Relaxed structures: Pt3Se4Te2

Biaxial strain was applied to Pt3Se4Te2 in the (0001) plane. Positive strain is tensile. The atoms and the rest of the lattice relaxed, so that the only stress is the imposed one.

Pt3Se4Te2 (P3m1), -2% biaxial strain in the (0001) plane, relaxed in rev-vdW-DF2 (VASP):
{"group": "P3m1", "cell": {"a": 3.814, "c": 15.518}, "sites": [["Pt", "1b", "1/3", "2/3", 0.3393], ["Pt", "1b", "1/3", "2/3", 0.657], ["Pt", "1b", "1/3", "2/3", 0.9975], ["Se", "1a", 0, 0, 0.4222], ["Se", "1c", "2/3", "1/3", 0.257], ["Se", "1c", "2/3", "1/3", 0.5715], ["Se", "1c", "2/3", "1/3", 0.9121], ["Te", "1a", 0, 0, 0.0923], ["Te", "1a", 0, 0, 0.7511]]}

Pt3Se4Te2 (P3m1), -1% biaxial strain in the (0001) plane, relaxed in rev-vdW-DF2 (VASP):
{"group": "P3m1", "cell": {"a": 3.853, "c": 15.27}, "sites": [["Pt", "1b", "1/3", "2/3", 0.3386], ["Pt", "1b", "1/3", "2/3", 0.6573], ["Pt", "1b", "1/3", "2/3", 0.998], ["Se", "1a", 0, 0, 0.4216], ["Se", "1c", "2/3", "1/3", 0.2564], ["Se", "1c", "2/3", "1/3", 0.5717], ["Se", "1c", "2/3", "1/3", 0.9125], ["Te", "1a", 0, 0, 0.0927], ["Te", "1a", 0, 0, 0.7512]]}

Pt3Se4Te2 (P3m1), +1% biaxial strain in the (0001) plane, relaxed in rev-vdW-DF2 (VASP):
{"group": "P3m1", "cell": {"a": 3.931, "c": 14.824}, "sites": [["Pt", "1b", "1/3", "2/3", 0.3377], ["Pt", "1b", "1/3", "2/3", 0.6576], ["Pt", "1b", "1/3", "2/3", 0.9987], ["Se", "1a", 0, 0, 0.4206], ["Se", "1c", "2/3", "1/3", 0.256], ["Se", "1c", "2/3", "1/3", 0.5721], ["Se", "1c", "2/3", "1/3", 0.9132], ["Te", "1a", 0, 0, 0.093], ["Te", "1a", 0, 0, 0.7511]]}

Pt3Se4Te2 (P3m1), +2% biaxial strain in the (0001) plane, relaxed in rev-vdW-DF2 (VASP):
{"group": "P3m1", "cell": {"a": 3.97, "c": 14.621}, "sites": [["Pt", "1b", "1/3", "2/3", 0.3375], ["Pt", "1b", "1/3", "2/3", 0.6577], ["Pt", "1b", "1/3", "2/3", 0.9989], ["Se", "1a", 0, 0, 0.4202], ["Se", "1c", "2/3", "1/3", 0.256], ["Se", "1c", "2/3", "1/3", 0.5723], ["Se", "1c", "2/3", "1/3", 0.9135], ["Te", "1a", 0, 0, 0.093], ["Te", "1a", 0, 0, 0.751]]}

Pt3Se4Te2 (P3m1), +2% biaxial strain in the (0001) plane, other dimensions held, relaxed in rev-vdW-DF2 (VASP):
{"group": "P3m1", "cell": {"a": 3.97, "c": 15.039}, "sites": [["Pt", "1b", "1/3", "2/3", 0.3378], ["Pt", "1b", "1/3", "2/3", 0.6579], ["Pt", "1b", "1/3", "2/3", 0.9986], ["Se", "1a", 0, 0, 0.4188], ["Se", "1c", "2/3", "1/3", 0.2578], ["Se", "1c", "2/3", "1/3", 0.5741], ["Se", "1c", "2/3", "1/3", 0.9149], ["Te", "1a", 0, 0, 0.0907], ["Te", "1a", 0, 0, 0.7493]]}
